BaIrAs2 (Cmcm)

The starting structure is a calculated one from the Open Quantum Materials Database.

Method
The geometry is from r2SCAN (our DFT code, 500 eV cutoff) under symmetry constraints. Single-point runs followed with the hybrid HSE06 (our DFT code). Values from PBEsol (our DFT code) and the machine-learned potential PET-OMAD-S follow a separate relaxation.

Computing times, on virtual CPUs of a shared Intel Xeon server
Method | k-points | One run
r2SCAN (our DFT code) | 9×9×9 | 2.6 min on 2 CPUs
r2SCAN (VASP) | 9×9×9 | not given
PBEsol (our DFT code) | 9×9×9 | 4.1 min on 1 CPU
r2SCAN+D3(BJ) (our DFT code) | 9×9×9 | 2.5 min on 1 CPU
HSE06 (our DFT code) | 9×9×9 | 1.9 min on 16 CPUs
HSEsol (our DFT code) | 9×9×9 | 97 s on 16 CPUs
PET-OMAD-S | n/a | under 1 s on 1 CPU
One run is the wall time to compute the 8-atom cell from scratch, at fixed geometry with those k-points, plus any analysis of its bands, orbitals and charges, which differs between methods.

HSE06 tends to make a metal's bands too wide and its moments too large, so a GGA is often nearer to measurement. The density of states is a broadened average over interpolated bands, and can be 20% or more from the value at the Fermi level itself.

Properties
Property | Method and value
Formation energy (eV/atom) | r2SCAN gives −0.845, PBEsol gives −0.745, PET-OMAD-S gives −0.722
Volume per atom (Å³) | r2SCAN gives 22.96, PBEsol gives 22.17, PET-OMAD-S gives 22.21
Bulk modulus (GPa) | PBEsol gives 86, PET-OMAD-S gives 88
Density of states at E_F (states/eV per atom) | r2SCAN gives 0.37, HSE06 gives 0.30, PBEsol gives 0.45
Shear modulus (GPa) | PBEsol gives 34, PET-OMAD-S gives 30
Debye temperature from elasticity (K) | PBEsol gives 232, PET-OMAD-S gives 217

It has no band gap in r2SCAN, and the states at the Fermi level are mainly As p and Ir d. It has none in HSE06 or HSEsol either.

Stability
At 0 K, PBEsol finds no imaginary vibration at the zone centre, though PET-OMAD-S finds it unstable, with imaginary vibration in a supercell of 64 atoms (down to 50i cm⁻¹).

Structure
{"space_group": "Cmcm (No. 63)", "abc_angstrom": [4.647, 17.297, 4.571], "angles": [90, 90, 90], "sites": [["As", "4c", 0, 0.5493, 0.25], ["As", "4c", 0, 0.2493, 0.25], ["Ba", "4c", 0, 0.1032, 0.75], ["Ir", "4c", 0, 0.6909, 0.25]]}